Relaxed structures: NiZnGa

One point defect at a time was put into NiZnGa: Ni vacancy; Zn interstitial. The perfect cell has 36 atoms. Its lattice was held, and the atoms relaxed.

NiZnGa (Pmmm), relaxed in PBEsol:
{"group": "Pmmm", "cell": {"a": 2.588, "b": 4.053, "c": 4.183}, "sites": [["Ga", "1f", 0.5, 0.5, 0], ["Ni", "1a", 0, 0, 0], ["Zn", "1d", 0.5, 0, 0.5]]}

A neutral Ni vacancy in NiZnGa (Pmmm), 36-atom cell, relaxed in r2SCAN:
{"group": "Fmmm", "cell": {"a": 8.415, "b": 15.544, "c": 16.258}, "sites": [["Ga", "16m", 0, 0.0822, 0.1208], ["Ga", "16m", 0, 0.0829, 0.3743], ["Ga", "16m", 0, 0.2495, 0.1248], ["Ni", "4b", 0, 0, 0.5], ["Ni", "8h", 0, 0.1657, 0.5], ["Ni", "8h", 0, 0.1674, 0], ["Ni", "8i", 0, 0, 0.2459], ["Ni", "16m", 0, 0.1668, 0.2509], ["Zn", "8e", 0.25, 0.25, 0], ["Zn", "8f", 0.25, 0.25, 0.25], ["Zn", "16k", 0.25, 0.0836, 0.25], ["Zn", "16o", 0.2449, 0.0824, 0]]}

A neutral Ni vacancy in NiZnGa (Pmmm), 36-atom cell, relaxed in PBEsol:
{"group": "Fmmm", "cell": {"a": 8.365, "b": 15.528, "c": 16.211}, "sites": [["Ga", "16m", 0, 0.0821, 0.1205], ["Ga", "16m", 0, 0.0829, 0.3742], ["Ga", "16m", 0, 0.2496, 0.1249], ["Ni", "4b", 0, 0, 0.5], ["Ni", "8h", 0, 0.1654, 0.5], ["Ni", "8h", 0, 0.1679, 0], ["Ni", "8i", 0, 0, 0.2458], ["Ni", "16m", 0, 0.1667, 0.2509], ["Zn", "8e", 0.25, 0.25, 0], ["Zn", "8f", 0.25, 0.25, 0.25], ["Zn", "16k", 0.25, 0.0836, 0.25], ["Zn", "16o", 0.2443, 0.0822, 0]]}

A neutral Zn interstitial in NiZnGa (Pmmm), 36-atom cell, relaxed in r2SCAN:
{"group": "Fmmm", "cell": {"a": 8.415, "b": 15.544, "c": 16.258}, "sites": [["Ga", "16n", 0.1967, 0, 0.1269], ["Ga", "32p", 0.2393, 0.1661, 0.3753], ["Ni", "8e", 0.25, 0.25, 0], ["Ni", "8f", 0.25, 0.25, 0.25], ["Ni", "16k", 0.25, 0.0845, 0.25], ["Ni", "16o", 0.2422, 0.082, 0.5], ["Zn", "4a", 0, 0, 0], ["Zn", "8h", 0, 0.1659, 0], ["Zn", "8h", 0, 0.1669, 0.5], ["Zn", "8i", 0, 0, 0.2606], ["Zn", "8i", 0, 0, 0.4259], ["Zn", "16m", 0, 0.167, 0.2496]]}

A neutral Zn interstitial in NiZnGa (Pmmm), 36-atom cell, relaxed in PBEsol:
{"group": "Fmmm", "cell": {"a": 8.365, "b": 15.528, "c": 16.211}, "sites": [["Ga", "16n", 0.1911, 0, 0.1271], ["Ga", "32p", 0.2351, 0.1659, 0.3753], ["Ni", "8e", 0.25, 0.25, 0], ["Ni", "8f", 0.25, 0.25, 0.25], ["Ni", "16k", 0.25, 0.0842, 0.25], ["Ni", "16o", 0.2416, 0.0816, 0.5], ["Zn", "4a", 0, 0, 0], ["Zn", "8h", 0, 0.1655, 0], ["Zn", "8h", 0, 0.1674, 0.5], ["Zn", "8i", 0, 0, 0.2629], ["Zn", "8i", 0, 0, 0.4254], ["Zn", "16m", 0, 0.1669, 0.2479]]}
